Monoclinic TaW2MoSe8 from first principles

The starting structure is that of MoSe2 (P6_3/mmc), with 1/2 of the Mo replaced by W and 1/4 of the Mo replaced by Ta in one ordered arrangement.

Structure relaxed by r2SCAN+D3(BJ) in our DFT code. Also run on that structure: the hybrid HSE06+D3(BJ) (our DFT code) and the hybrid HISS (our DFT code). Relaxed separately: rVV10 (our DFT code).

Computing times, on virtual CPUs of a shared AMD EPYC server
Method | k-points | One run
r2SCAN+D3(BJ) (our DFT code) | 9×9×9 | 2.2 min on 8 CPUs
r2SCAN+D3(BJ) (VASP) | 9×9×9 | not given
rVV10 (our DFT code) | 9×9×9 | 2.4 min on 6 CPUs
r2SCAN+D3(BJ)-ATM (our DFT code) | 9×9×9 | 3 min on 4 CPUs
OFR2 (VASP) | 9×9×9 | not given
HSE06+D3(BJ) (our DFT code) | 9×9×9 | 4.6 min on 16 CPUs
HISS (our DFT code) | 9×9×9 | 4.9 min on 16 CPUs
One run is the wall time to compute the 12-atom cell from scratch, at fixed geometry with those k-points, plus any analysis of its bands, orbitals and charges, which differs between methods.

HSE06+D3(BJ) tends to make a metal's bands too wide and its moments too large, so a GGA is often nearer to measurement. HISS tends to make a metal's bands too wide and its moments too large, so a GGA is often nearer to measurement. HISS is a doubly range-separated hybrid on PBE, with exact exchange only at middle range. The density of states is a broadened average over interpolated bands, and can be 20% or more from the value at the Fermi level itself.

Formation energy (eV/atom): r2SCAN+D3(BJ) gives −0.722, rVV10 gives −0.555
Density of states within 0.4 eV of E_F (states/eV per atom): r2SCAN+D3(BJ) gives 0.25, rVV10 gives 0.31, HSE06+D3(BJ) gives 0.19, HISS gives 0.17

data_TaW2MoSe8
_symmetry_space_group_name_H-M 'Cm'
_symmetry_Int_Tables_number 8
_cell_length_a 26.522
_cell_length_b 3.34
_cell_length_c 5.784
_cell_angle_alpha 90
_cell_angle_beta 102.6
_cell_angle_gamma 90
loop_
_atom_site_label
_atom_site_fract_x
_atom_site_fract_y
_atom_site_fract_z
Se1 0.5614 0 0.2276
Se2 0.3093 0 0.6448
Se3 0.6886 0 0.3549
Se4 0.4407 0 0.7763
Se5 0.0616 0 0.7285
Se6 0.8117 0 0.1425
Se7 0.1885 0 0.8554
Se8 0.9382 0 0.2689
Mo1 0.125 0 0.4571
Ta1 0.875 0 0.5506
W1 0.625 0 0.9595
W2 0.375 0 0.0339